Relaxed structures: In4Se3S

In In4Se3S, every In atom was replaced by Al or Ga. Each began in the structure of In4Se3S, and the atoms and the lattice relaxed within its symmetry.

In4Se3S (P3m1), relaxed in PBE+D3(BJ) (VASP):
{"group": "P3m1", "cell": {"a": 3.997, "c": 16.485}, "sites": [["In", "1a", 0, 0, 0.4204], ["In", "1a", 0, 0, 0.5901], ["In", "1b", "1/3", "2/3", 0.0821], ["In", "1b", "1/3", "2/3", 0.9128], ["S", "1b", "1/3", "2/3", 0.658], ["Se", "1b", "1/3", "2/3", 0.3413], ["Se", "1c", "2/3", "1/3", 0.1616], ["Se", "1c", "2/3", "1/3", 0.8337]]}

In4Se3S (P3m1), relaxed in PBE+D3 (GPAW):
{"group": "P3m1", "cell": {"a": 4.013, "c": 16.534}, "sites": [["In", "1a", 0, 0, 0.4212], ["In", "1a", 0, 0, 0.59], ["In", "1b", "1/3", "2/3", 0.0813], ["In", "1b", "1/3", "2/3", 0.913], ["S", "1b", "1/3", "2/3", 0.6565], ["Se", "1b", "1/3", "2/3", 0.3434], ["Se", "1c", "2/3", "1/3", 0.1594], ["Se", "1c", "2/3", "1/3", 0.8352]]}

In4Se3S (P3m1), relaxed in r2SCAN+D3(BJ) (GPAW):
{"group": "P3m1", "cell": {"a": 3.975, "c": 16.648}, "sites": [["In", "1a", 0, 0, 0.4218], ["In", "1a", 0, 0, 0.5889], ["In", "1b", "1/3", "2/3", 0.0806], ["In", "1b", "1/3", "2/3", 0.9139], ["S", "1b", "1/3", "2/3", 0.6553], ["Se", "1b", "1/3", "2/3", 0.3447], ["Se", "1c", "2/3", "1/3", 0.158], ["Se", "1c", "2/3", "1/3", 0.8368]]}

Al4Se3S (P3m1), relaxed in PBE+D3 (GPAW):
{"group": "P3m1", "cell": {"a": 3.713, "c": 16.341}, "sites": [["Al", "1a", 0, 0, 0.4267], ["Al", "1a", 0, 0, 0.584], ["Al", "1b", "1/3", "2/3", 0.0761], ["Al", "1b", "1/3", "2/3", 0.919], ["S", "1b", "1/3", "2/3", 0.6449], ["Se", "1b", "1/3", "2/3", 0.3543], ["Se", "1c", "2/3", "1/3", 0.1485], ["Se", "1c", "2/3", "1/3", 0.8465]]}

Al4Se3S (P3m1), relaxed in r2SCAN+D3(BJ) (GPAW):
{"group": "P3m1", "cell": {"a": 3.699, "c": 16.271}, "sites": [["Al", "1a", 0, 0, 0.4264], ["Al", "1a", 0, 0, 0.5845], ["Al", "1b", "1/3", "2/3", 0.0764], ["Al", "1b", "1/3", "2/3", 0.9184], ["S", "1b", "1/3", "2/3", 0.6446], ["Se", "1b", "1/3", "2/3", 0.3548], ["Se", "1c", "2/3", "1/3", 0.148], ["Se", "1c", "2/3", "1/3", 0.8468]]}
